Relaxed structures: Zr2BiO2

One point defect at a time was put into Zr2BiO2: Bi vacancy; Zr-on-Bi antisite. The perfect cell has 25 atoms. Its lattice was held, and the atoms relaxed.

Zr2BiO2 (I4/mmm), relaxed in PBEsol (VASP):
{"group": "I4/mmm", "cell": {"a": 3.735, "c": 11.425}, "sites": [["Bi", "2a", 0, 0, 0], ["O", "4d", 0, 0.5, 0.25], ["Zr", "4e", 0, 0, 0.3477]]}

A neutral Bi vacancy in Zr2BiO2 (I4/mmm), 25-atom cell, relaxed in r2SCAN (VASP) (doubtful: the result may have an error that comes from the set-up or the analysis):
{"group": "I4/m", "cell": {"a": 8.415, "c": 11.507}, "sites": [["Bi", "8h", 0.1054, 0.7014, 0.5], ["O", "4d", 0, 0.5, 0.25], ["O", "16i", 0.0979, 0.1987, 0.2424], ["Zr", "4e", 0, 0, 0.3434], ["Zr", "16i", 0.1021, 0.697, 0.1506]]}

A neutral Bi vacancy in Zr2BiO2 (I4/mmm), 25-atom cell, relaxed in PBEsol (VASP) (doubtful: the result may have an error that comes from the set-up or the analysis):
{"group": "I4/m", "cell": {"a": 8.351, "c": 11.425}, "sites": [["Bi", "8h", 0.1049, 0.7009, 0.5], ["O", "4d", 0, 0.5, 0.25], ["O", "16i", 0.0979, 0.1994, 0.2424], ["Zr", "4e", 0, 0, 0.3445], ["Zr", "16i", 0.1026, 0.697, 0.1508]]}

A neutral Zr-on-Bi antisite in Zr2BiO2 (I4/mmm), 25-atom cell, relaxed in r2SCAN (VASP) (doubtful: the result may have an error that comes from the set-up or the analysis):
{"group": "I4/m", "cell": {"a": 8.415, "c": 11.507}, "sites": [["Bi", "8h", 0.1496, 0.6791, 0.5], ["O", "4d", 0, 0.5, 0.25], ["O", "16i", 0.1027, 0.1993, 0.2761], ["Zr", "2a", 0, 0, 0], ["Zr", "4e", 0, 0, 0.361], ["Zr", "16i", 0.0854, 0.7186, 0.1666]]}

A neutral Zr-on-Bi antisite in Zr2BiO2 (I4/mmm), 25-atom cell, relaxed in PBEsol (VASP) (doubtful: the result may have an error that comes from the set-up or the analysis):
{"group": "I4/m", "cell": {"a": 8.351, "c": 11.425}, "sites": [["Bi", "8h", 0.1284, 0.6885, 0.5], ["O", "4d", 0, 0.5, 0.25], ["O", "16i", 0.1009, 0.1986, 0.2637], ["Zr", "2a", 0, 0, 0], ["Zr", "4e", 0, 0, 0.3545], ["Zr", "16i", 0.0919, 0.709, 0.1587]]}
